Relaxed structures: V2AlC

In V2AlC, one V atom in 16 was replaced by Si, Y or Ir. All runs used one cell of 32 atoms, in which the atoms and the lattice relaxed.

V2AlC (P63/mmc), relaxed in optPBE-vdW (VASP):
{"group": "P6_3/mmc", "cell": {"a": 2.917, "c": 13.138}, "sites": [["Al", "2d", "1/3", "2/3", 0.75], ["C", "2a", 0, 0, 0], ["V", "4f", "1/3", "2/3", 0.0856]]}

Si substituting for V in V2AlC (P63/mmc), 1 in 16, relaxed in r2SCAN (our DFT code):
{"group": "P3m1", "cell": {"a": 5.762, "c": 13.141}, "sites": [["Al", "1a", 0, 0, 0.2501], ["Al", "1c", "2/3", "1/3", 0.7491], ["Al", "3d", 0.1657, 0.3314, 0.752], ["Al", "3d", 0.5001, 0.0002, 0.25], ["C", "1b", "1/3", "2/3", 0.5011], ["C", "1b", "1/3", "2/3", 0], ["C", "3d", 0.3313, 0.1657, 0.5003], ["C", "3d", 0.333, 0.1665, 0.0001], ["Si", "1a", 0, 0, 0.5799], ["V", "1a", 0, 0, 0.9132], ["V", "1c", "2/3", "1/3", 0.086], ["V", "1c", "2/3", "1/3", 0.4142], ["V", "3d", 0.1667, 0.3333, 0.0858], ["V", "3d", 0.1672, 0.3344, 0.4142], ["V", "3d", 0.5005, 0.0011, 0.9148], ["V", "3d", 0.5017, 0.0034, 0.5849]]}

Si substituting for V in V2AlC (P63/mmc), 1 in 16, relaxed in PBEsol (our DFT code):
{"group": "P3m1", "cell": {"a": 5.753, "c": 13.049}, "sites": [["Al", "1a", 0, 0, 0.2499], ["Al", "1c", "2/3", "1/3", 0.7493], ["Al", "3d", 0.166, 0.3319, 0.7522], ["Al", "3d", 0.5001, 0.0002, 0.2499], ["C", "1b", "1/3", "2/3", 0.0001], ["C", "1b", "1/3", "2/3", 0.5011], ["C", "3d", 0.3313, 0.1656, 0.5001], ["C", "3d", 0.3329, 0.1664, 0.0002], ["Si", "1a", 0, 0, 0.5802], ["V", "1a", 0, 0, 0.9141], ["V", "1c", "2/3", "1/3", 0.0853], ["V", "1c", "2/3", "1/3", 0.4145], ["V", "3d", 0.1666, 0.3332, 0.0852], ["V", "3d", 0.1672, 0.3345, 0.4147], ["V", "3d", 0.5004, 0.0009, 0.9156], ["V", "3d", 0.5018, 0.0035, 0.584]]}

Si substituting for V in V2AlC (P63/mmc), 1 in 16, relaxed in optPBE-vdW (VASP):
{"group": "P3m1", "cell": {"a": 5.829, "c": 13.166}, "sites": [["Al", "1a", 0, 0, 0.25], ["Al", "1c", "2/3", "1/3", 0.7491], ["Al", "3d", 0.1659, 0.3317, 0.7524], ["Al", "3d", 0.5002, 0.0003, 0.2499], ["C", "1b", "1/3", "2/3", 0.0003], ["C", "1b", "1/3", "2/3", 0.501], ["C", "3d", 0.3301, 0.1651, 0.5003], ["C", "3d", 0.3329, 0.1665, 0.0002], ["Si", "1a", 0, 0, 0.5801], ["V", "1a", 0, 0, 0.9135], ["V", "1c", "2/3", "1/3", 0.0859], ["V", "1c", "2/3", "1/3", 0.4142], ["V", "3d", 0.1666, 0.3331, 0.0858], ["V", "3d", 0.1673, 0.3347, 0.414], ["V", "3d", 0.5005, 0.0009, 0.9151], ["V", "3d", 0.5017, 0.0035, 0.5844]]}

Si substituting for V in V2AlC (P63/mmc), 1 in 16, relaxed in r2SCAN+SOC (our DFT code):
{"group": "P3m1", "cell": {"a": 5.762, "c": 13.142}, "sites": [["Al", "1a", 0, 0, 0.2501], ["Al", "1c", "2/3", "1/3", 0.7491], ["Al", "3d", 0.1657, 0.3314, 0.752], ["Al", "3d", 0.5001, 0.0002, 0.25], ["C", "1b", "1/3", "2/3", 0.0001], ["C", "1b", "1/3", "2/3", 0.5011], ["C", "3d", 0.3313, 0.1657, 0.5003], ["C", "3d", 0.333, 0.1665, 0.0001], ["Si", "1a", 0, 0, 0.5799], ["V", "1a", 0, 0, 0.9132], ["V", "1c", "2/3", "1/3", 0.086], ["V", "1c", "2/3", "1/3", 0.4141], ["V", "3d", 0.1666, 0.3332, 0.0859], ["V", "3d", 0.1672, 0.3344, 0.4142], ["V", "3d", 0.5005, 0.001, 0.9148], ["V", "3d", 0.5017, 0.0034, 0.5849]]}

Si substituting for V in V2AlC (P63/mmc), 1 in 16, relaxed in HSE06 (our DFT code):
{"group": "P3m1", "cell": {"a": 5.723, "c": 13.065}, "sites": [["Al", "1a", 0, 0, 0.2502], ["Al", "1c", "2/3", "1/3", 0.7487], ["Al", "3d", 0.0003, 0.5001, 0.25], ["Al", "3d", 0.1659, 0.3319, 0.7528], ["C", "1b", "1/3", "2/3", 0.0001], ["C", "1b", "1/3", "2/3", 0.5012], ["C", "3d", 0.3326, 0.1663, 0.4996], ["C", "3d", 0.3331, 0.1665, 0.0004], ["Si", "1a", 0, 0, 0.5793], ["V", "1a", 0, 0, 0.9133], ["V", "1c", "2/3", "1/3", 0.0863], ["V", "1c", "2/3", "1/3", 0.413], ["V", "3d", 0.1666, 0.3333, 0.0859], ["V", "3d", 0.1674, 0.3348, 0.4144], ["V", "3d", 0.5008, 0.0015, 0.9152], ["V", "3d", 0.5023, 0.0045, 0.5844]]}

Y substituting for V in V2AlC (P63/mmc), 1 in 16, relaxed in r2SCAN (our DFT code):
{"group": "P3m1", "cell": {"a": 5.847, "c": 13.337}, "sites": [["Al", "1a", 0, 0, 0.2482], ["Al", "1c", "2/3", "1/3", 0.7471], ["Al", "3d", 0.003, 0.5015, 0.2472], ["Al", "3d", 0.177, 0.3539, 0.7633], ["C", "1b", "1/3", "2/3", 0.0031], ["C", "1b", "1/3", "2/3", 0.4968], ["C", "3d", 0.332, 0.166, 0.0032], ["C", "3d", 0.3459, 0.1729, 0.4896], ["V", "1a", 0, 0, 0.9173], ["V", "1c", "2/3", "1/3", 0.0872], ["V", "1c", "2/3", "1/3", 0.4045], ["V", "3d", 0.1662, 0.3325, 0.0861], ["V", "3d", 0.1674, 0.3347, 0.41], ["V", "3d", 0.5013, 0.0026, 0.9216], ["V", "3d", 0.5032, 0.0063, 0.5772], ["Y", "1a", 0, 0, 0.6013]]}

Y substituting for V in V2AlC (P63/mmc), 1 in 16, relaxed in PBEsol (our DFT code):
{"group": "P3m1", "cell": {"a": 5.826, "c": 13.251}, "sites": [["Al", "1a", 0, 0, 0.2481], ["Al", "1c", "2/3", "1/3", 0.7471], ["Al", "3d", 0.0025, 0.5013, 0.2472], ["Al", "3d", 0.1766, 0.3531, 0.7632], ["C", "1b", "1/3", "2/3", 0.0032], ["C", "1b", "1/3", "2/3", 0.4966], ["C", "3d", 0.3319, 0.1659, 0.0031], ["C", "3d", 0.345, 0.1725, 0.4899], ["V", "1a", 0, 0, 0.918], ["V", "1c", "2/3", "1/3", 0.0865], ["V", "1c", "2/3", "1/3", 0.405], ["V", "3d", 0.1662, 0.3325, 0.0857], ["V", "3d", 0.1674, 0.3348, 0.4104], ["V", "3d", 0.5011, 0.0022, 0.9219], ["V", "3d", 0.5029, 0.0059, 0.5768], ["Y", "1a", 0, 0, 0.6009]]}

Y substituting for V in V2AlC (P63/mmc), 1 in 16, relaxed in optPBE-vdW (VASP):
{"group": "P3m1", "cell": {"a": 5.907, "c": 13.361}, "sites": [["Al", "1a", 0, 0, 0.2481], ["Al", "1c", "2/3", "1/3", 0.7472], ["Al", "3d", 0.003, 0.5015, 0.2472], ["Al", "3d", 0.1775, 0.355, 0.7632], ["C", "1b", "1/3", "2/3", 0.0032], ["C", "1b", "1/3", "2/3", 0.4967], ["C", "3d", 0.3319, 0.1659, 0.0032], ["C", "3d", 0.3452, 0.1726, 0.4897], ["V", "1a", 0, 0, 0.9172], ["V", "1c", "2/3", "1/3", 0.0873], ["V", "1c", "2/3", "1/3", 0.4044], ["V", "3d", 0.1662, 0.3324, 0.0861], ["V", "3d", 0.1674, 0.3349, 0.4099], ["V", "3d", 0.5013, 0.0025, 0.9216], ["V", "3d", 0.503, 0.006, 0.5773], ["Y", "1a", 0, 0, 0.6013]]}

Y substituting for V in V2AlC (P63/mmc), 1 in 16, relaxed in r2SCAN+SOC (our DFT code):
{"group": "P3m1", "cell": {"a": 5.847, "c": 13.337}, "sites": [["Al", "1a", 0, 0, 0.2482], ["Al", "1c", "2/3", "1/3", 0.7471], ["Al", "3d", 0.0029, 0.5015, 0.2472], ["Al", "3d", 0.177, 0.3539, 0.7633], ["C", "1b", "1/3", "2/3", 0.0031], ["C", "1b", "1/3", "2/3", 0.4968], ["C", "3d", 0.332, 0.166, 0.0032], ["C", "3d", 0.3459, 0.1729, 0.4896], ["V", "1a", 0, 0, 0.9173], ["V", "1c", "2/3", "1/3", 0.0872], ["V", "1c", "2/3", "1/3", 0.4045], ["V", "3d", 0.1662, 0.3325, 0.0861], ["V", "3d", 0.1673, 0.3347, 0.41], ["V", "3d", 0.5013, 0.0026, 0.9216], ["V", "3d", 0.5032, 0.0063, 0.5772], ["Y", "1a", 0, 0, 0.6013]]}

Y substituting for V in V2AlC (P63/mmc), 1 in 16, relaxed in HSE06 (our DFT code):
{"group": "P3m1", "cell": {"a": 5.811, "c": 13.249}, "sites": [["Al", "1a", 0, 0, 0.248], ["Al", "1c", "2/3", "1/3", 0.7469], ["Al", "3d", 0.003, 0.5015, 0.2471], ["Al", "3d", 0.1764, 0.3528, 0.7643], ["C", "1b", "1/3", "2/3", 0.0031], ["C", "1b", "1/3", "2/3", 0.4968], ["C", "3d", 0.3318, 0.1659, 0.0034], ["C", "3d", 0.3465, 0.1733, 0.4893], ["V", "1a", 0, 0, 0.9182], ["V", "1c", "2/3", "1/3", 0.0869], ["V", "1c", "2/3", "1/3", 0.4037], ["V", "3d", 0.1661, 0.3323, 0.0855], ["V", "3d", 0.1672, 0.3345, 0.41], ["V", "3d", 0.5017, 0.0033, 0.9224], ["V", "3d", 0.5037, 0.0074, 0.5765], ["Y", "1a", 0, 0, 0.6013]]}

Ir substituting for V in V2AlC (P63/mmc), 1 in 16, relaxed in r2SCAN (our DFT code):
{"group": "P3m1", "cell": {"a": 5.795, "c": 13.065}, "sites": [["Al", "1a", 0, 0, 0.2501], ["Al", "1c", "2/3", "1/3", 0.7502], ["Al", "3d", 0.0022, 0.5011, 0.2502], ["Al", "3d", 0.167, 0.334, 0.7499], ["C", "1b", "1/3", "2/3", 0.4991], ["C", "1b", "1/3", "2/3", 0.9999], ["C", "3d", 0.3341, 0.167, 0], ["C", "3d", 0.3443, 0.1722, 0.4976], ["Ir", "1a", 0, 0, 0.5995], ["V", "1a", 0, 0, 0.9163], ["V", "1c", "2/3", "1/3", 0.0858], ["V", "1c", "2/3", "1/3", 0.4108], ["V", "3d", 0.0025, 0.5013, 0.5838], ["V", "3d", 0.1662, 0.3323, 0.4155], ["V", "3d", 0.1667, 0.3334, 0.0855], ["V", "3d", 0.5001, 0.0001, 0.9137]]}

Ir substituting for V in V2AlC (P63/mmc), 1 in 16, relaxed in PBEsol (our DFT code):
{"group": "P3m1", "cell": {"a": 5.774, "c": 12.991}, "sites": [["Al", "1a", 0, 0, 0.2499], ["Al", "1c", "2/3", "1/3", 0.7502], ["Al", "3d", 0.0017, 0.5008, 0.25], ["Al", "3d", 0.1672, 0.3345, 0.7502], ["C", "1b", "1/3", "2/3", 0.499], ["C", "1b", "1/3", "2/3", 0.9999], ["C", "3d", 0.3341, 0.167, 0], ["C", "3d", 0.3432, 0.1716, 0.4979], ["Ir", "1a", 0, 0, 0.5979], ["V", "1a", 0, 0, 0.9168], ["V", "1c", "2/3", "1/3", 0.0851], ["V", "1c", "2/3", "1/3", 0.411], ["V", "3d", 0.0024, 0.5012, 0.5838], ["V", "3d", 0.1665, 0.3329, 0.4154], ["V", "3d", 0.1667, 0.3334, 0.0849], ["V", "3d", 0.5001, 0.0001, 0.9144]]}

Ir substituting for V in V2AlC (P63/mmc), 1 in 16, relaxed in optPBE-vdW (VASP):
{"group": "P3m1", "cell": {"a": 5.852, "c": 13.105}, "sites": [["Al", "1a", 0, 0, 0.2499], ["Al", "1c", "2/3", "1/3", 0.7503], ["Al", "3d", 0.0023, 0.5011, 0.2499], ["Al", "3d", 0.1681, 0.3361, 0.7502], ["C", "1b", "1/3", "2/3", 0], ["C", "1b", "1/3", "2/3", 0.4989], ["C", "3d", 0.3341, 0.167, 0.0001], ["C", "3d", 0.344, 0.172, 0.4974], ["Ir", "1a", 0, 0, 0.6015], ["V", "1a", 0, 0, 0.9165], ["V", "1c", "2/3", "1/3", 0.0856], ["V", "1c", "2/3", "1/3", 0.41], ["V", "3d", 0.0021, 0.5011, 0.5837], ["V", "3d", 0.1662, 0.3324, 0.4151], ["V", "3d", 0.1667, 0.3334, 0.0855], ["V", "3d", 0.5001, 0.0001, 0.9139]]}

Ir substituting for V in V2AlC (P63/mmc), 1 in 16, relaxed in r2SCAN+SOC (our DFT code):
{"group": "P3m1", "cell": {"a": 5.793, "c": 13.068}, "sites": [["Al", "1a", 0, 0, 0.2501], ["Al", "1c", "2/3", "1/3", 0.7502], ["Al", "3d", 0.0021, 0.501, 0.2501], ["Al", "3d", 0.167, 0.334, 0.7499], ["C", "1b", "1/3", "2/3", 0.4992], ["C", "1b", "1/3", "2/3", 0.9999], ["C", "3d", 0.3341, 0.167, 0], ["C", "3d", 0.3441, 0.172, 0.4976], ["Ir", "1a", 0, 0, 0.5992], ["V", "1a", 0, 0, 0.9162], ["V", "1c", "2/3", "1/3", 0.0857], ["V", "1c", "2/3", "1/3", 0.4108], ["V", "3d", 0.0024, 0.5012, 0.5839], ["V", "3d", 0.1662, 0.3324, 0.4154], ["V", "3d", 0.1667, 0.3333, 0.0855], ["V", "3d", 0.5, 0.0001, 0.9138]]}

Ir substituting for V in V2AlC (P63/mmc), 1 in 16, relaxed in HSE06 (our DFT code):
{"group": "P3m1", "cell": {"a": 5.772, "c": 12.931}, "sites": [["Al", "1a", 0, 0, 0.2503], ["Al", "1c", "2/3", "1/3", 0.7502], ["Al", "3d", 0.0031, 0.5015, 0.2501], ["Al", "3d", 0.1664, 0.3328, 0.7498], ["C", "1b", "1/3", "2/3", 0.4996], ["C", "1b", "1/3", "2/3", 0.9999], ["C", "3d", 0.3343, 0.1671, 0.0001], ["C", "3d", 0.3472, 0.1736, 0.4971], ["Ir", "1a", 0, 0, 0.5982], ["V", "1a", 0, 0, 0.9171], ["V", "1c", "2/3", "1/3", 0.0854], ["V", "1c", "2/3", "1/3", 0.4104], ["V", "3d", 0.0031, 0.5015, 0.5835], ["V", "3d", 0.1664, 0.3329, 0.4164], ["V", "3d", 0.1666, 0.3333, 0.085], ["V", "3d", 0.5001, 0.0002, 0.9143]]}
